Computed properties of Hf3ZrO8 (Cc)

This crystal was derived from HfO2 (Pnma) by replacing 25% of the Hf by Zr in an ordered pattern, then rearranging the Zr and Hf atoms into a pattern of space group Cc.

How was it computed?
The geometry is from HSE06 (VASP, 520 eV cutoff) under symmetry constraints. Values from r2SCAN (VASP) and the machine-learned potential SevenNet-0+D3(BJ) follow a separate relaxation.

Computing times, on virtual CPUs of a shared AMD EPYC server
Method | k-points | One run
HSE06 (VASP) | 2×2×2 | 16 min on 16 CPUs
r2SCAN (VASP) | 4×4×4 | 3.9 min on 8 CPUs
TASK (VASP) | 4×4×4 | 2.8 min on 6 CPUs
B3LYP (VASP) | 2×2×2 | 9.2 min on 16 CPUs
HSE06+BSE (VASP) | 4×4×4 | 49 min on 16 CPUs
SevenNet-0+D3(BJ) | n/a | under 1 s on 1 CPU
One run is the wall time to compute the 24-atom cell from scratch, at fixed geometry with those k-points, plus any analysis of its bands, orbitals and charges, which differs between methods. Semilocal runs correct the energies, forces and stresses of HSE06 (VASP) for a coarse k-mesh, and a single run's time leaves them out. The time of a method with +BSE in its name includes its semilocal bands and screening, but not the run whose gap it borrows.

The HSE06 k-mesh is coarse, which can put its gap about 0.1 eV off.

Where are the atoms?
Monoclinic, Cc (No. 9), with a = 6.614 Å, b = 11.030 Å, c = 7.243 Å, β = 117.2°
O 4a (0.215, 0.0573, 0.425), 4a (0.211, 0.5548, 0.425), 4a (0.040, 0.3043, 0.078), 4a (0.037, 0.1955, 0.575), 4a (0.422, 0.3854, 0.342), 4a (0.419, 0.1138, 0.840), 4a (0.327, 0.6360, 0.161), 4a (0.334, 0.1360, 0.159)
Zr 4a (0.056, 0.0016, 0.611)
Hf 4a (0.054, 0.4994, 0.109), 4a (0.198, 0.2504, 0.395), 4a (0.196, 0.7484, 0.392)

What does the calculation predict?
Property | Method and value
Band gap (eV) | HSE06 gives 4.83, r2SCAN gives 3.79
Formation energy (eV/atom) | HSE06 gives −3.602, r2SCAN gives −3.784, SevenNet-0+D3(BJ) gives −3.512
Volume per atom (Å³) | HSE06 gives 9.79, r2SCAN gives 9.86, SevenNet-0+D3(BJ) gives 9.99
Bulk modulus (GPa) | SevenNet-0+D3(BJ) gives 192
Harmonic-mean electron mass (m_e) | r2SCAN gives 0.980

In HSE06 the gap is direct in this ordered cell; the valence edge is mainly O p; the conduction edge is mainly Hf d and Zr d. Excitons were added by the Bethe-Salpeter equation (HSE06+BSE, in VASP), on PBEsol bands moved rigidly to the gap of HSE06. The equation's k-mesh and limited bands can put its refractive index 5% off, or 10% near the absorption edge. HSE06's gap is often 1 to 3 eV too narrow in a wide-gap crystal, and about 1 eV in a thin film, which puts the excitons too low by as much, and an index up to 15% too high. In HSE06+BSE, the mean refractive index at 589 nm is 2.35.

What is known of its stability?
At 0 K, SevenNet-0+D3(BJ) finds no imaginary vibration at the zone centre.